Relaxed structures: TiPt7

Biaxial strain was applied to TiPt7 in the (001) plane. Positive strain is tensile. The atoms and the rest of the lattice relaxed, so that the only stress is the imposed one.

TiPt7 (I4/mmm), relaxed in PBEsol (Quantum ESPRESSO):
{"group": "I4/mmm", "cell": {"a": 3.902, "c": 15.622}, "sites": [["Pt", "2b", 0, 0, 0.5], ["Pt", "4e", 0, 0, 0.2538], ["Pt", "8g", 0, 0.5, 0.1206], ["Ti", "2a", 0, 0, 0]]}

TiPt7 (I4/mmm), relaxed in BEEF-vdW (VASP):
{"group": "I4/mmm", "cell": {"a": 3.979, "c": 15.929}, "sites": [["Pt", "2b", 0, 0, 0.5], ["Pt", "4e", 0, 0, 0.2539], ["Pt", "8g", 0, 0.5, 0.1198], ["Ti", "2a", 0, 0, 0]]}

TiPt7 (I4/mmm), -0.5% biaxial strain in the (001) plane, relaxed in r2SCAN (VASP):
{"group": "I4/mmm", "cell": {"a": 3.914, "c": 15.842}, "sites": [["Pt", "2b", 0, 0, 0.5], ["Pt", "4e", 0, 0, 0.2544], ["Pt", "8g", 0, 0.5, 0.1202], ["Ti", "2a", 0, 0, 0]]}

TiPt7 (I4/mmm), -0.5% biaxial strain in the (001) plane, relaxed in PBEsol (Quantum ESPRESSO):
{"group": "I4/mmm", "cell": {"a": 3.882, "c": 15.716}, "sites": [["Pt", "2b", 0, 0, 0.5], ["Pt", "4e", 0, 0, 0.2539], ["Pt", "8g", 0, 0.5, 0.1206], ["Ti", "2a", 0, 0, 0]]}

TiPt7 (I4/mmm), -0.5% biaxial strain in the (001) plane, relaxed in BEEF-vdW (VASP):
{"group": "I4/mmm", "cell": {"a": 3.959, "c": 16.023}, "sites": [["Pt", "2b", 0, 0, 0.5], ["Pt", "4e", 0, 0, 0.254], ["Pt", "8g", 0, 0.5, 0.1198], ["Ti", "2a", 0, 0, 0]]}

TiPt7 (I4/mmm), +0.5% biaxial strain in the (001) plane, relaxed in r2SCAN (VASP):
{"group": "I4/mmm", "cell": {"a": 3.953, "c": 15.652}, "sites": [["Pt", "2b", 0, 0, 0.5], ["Pt", "4e", 0, 0, 0.2542], ["Pt", "8g", 0, 0.5, 0.1202], ["Ti", "2a", 0, 0, 0]]}

TiPt7 (I4/mmm), +0.5% biaxial strain in the (001) plane, relaxed in PBEsol (Quantum ESPRESSO):
{"group": "I4/mmm", "cell": {"a": 3.921, "c": 15.532}, "sites": [["Pt", "2b", 0, 0, 0.5], ["Pt", "4e", 0, 0, 0.2537], ["Pt", "8g", 0, 0.5, 0.1206], ["Ti", "2a", 0, 0, 0]]}

TiPt7 (I4/mmm), +0.5% biaxial strain in the (001) plane, relaxed in BEEF-vdW (VASP):
{"group": "I4/mmm", "cell": {"a": 3.999, "c": 15.829}, "sites": [["Pt", "2b", 0, 0, 0.5], ["Pt", "4e", 0, 0, 0.2538], ["Pt", "8g", 0, 0.5, 0.1198], ["Ti", "2a", 0, 0, 0]]}

TiPt7 (I4/mmm), +1% biaxial strain in the (001) plane, relaxed in r2SCAN (VASP):
{"group": "I4/mmm", "cell": {"a": 3.973, "c": 15.557}, "sites": [["Pt", "2b", 0, 0, 0.5], ["Pt", "4e", 0, 0, 0.2541], ["Pt", "8g", 0, 0.5, 0.1202], ["Ti", "2a", 0, 0, 0]]}

TiPt7 (I4/mmm), +1% biaxial strain in the (001) plane, relaxed in PBEsol (Quantum ESPRESSO):
{"group": "I4/mmm", "cell": {"a": 3.941, "c": 15.44}, "sites": [["Pt", "2b", 0, 0, 0.5], ["Pt", "4e", 0, 0, 0.2536], ["Pt", "8g", 0, 0.5, 0.1206], ["Ti", "2a", 0, 0, 0]]}

TiPt7 (I4/mmm), +1% biaxial strain in the (001) plane, relaxed in BEEF-vdW (VASP):
{"group": "I4/mmm", "cell": {"a": 4.019, "c": 15.733}, "sites": [["Pt", "2b", 0, 0, 0.5], ["Pt", "4e", 0, 0, 0.2538], ["Pt", "8g", 0, 0.5, 0.1198], ["Ti", "2a", 0, 0, 0]]}

TiPt7 (I4/mmm), +1% biaxial strain in the (001) plane, other dimensions held, relaxed in r2SCAN (VASP):
{"group": "I4/mmm", "cell": {"a": 3.973, "c": 15.747}, "sites": [["Pt", "2b", 0, 0, 0.5], ["Pt", "4e", 0, 0, 0.2545], ["Pt", "8g", 0, 0.5, 0.12], ["Ti", "2a", 0, 0, 0]]}

TiPt7 (I4/mmm), +1% biaxial strain in the (001) plane, other dimensions held, relaxed in PBEsol (Quantum ESPRESSO):
{"group": "I4/mmm", "cell": {"a": 3.941, "c": 15.622}, "sites": [["Pt", "2b", 0, 0, 0.5], ["Pt", "4e", 0, 0, 0.2539], ["Pt", "8g", 0, 0.5, 0.1205], ["Ti", "2a", 0, 0, 0]]}

TiPt7 (I4/mmm), +1% biaxial strain in the (001) plane, other dimensions held, relaxed in BEEF-vdW (VASP):
{"group": "I4/mmm", "cell": {"a": 4.019, "c": 15.924}, "sites": [["Pt", "2b", 0, 0, 0.5], ["Pt", "4e", 0, 0, 0.2541], ["Pt", "8g", 0, 0.5, 0.1197], ["Ti", "2a", 0, 0, 0]]}
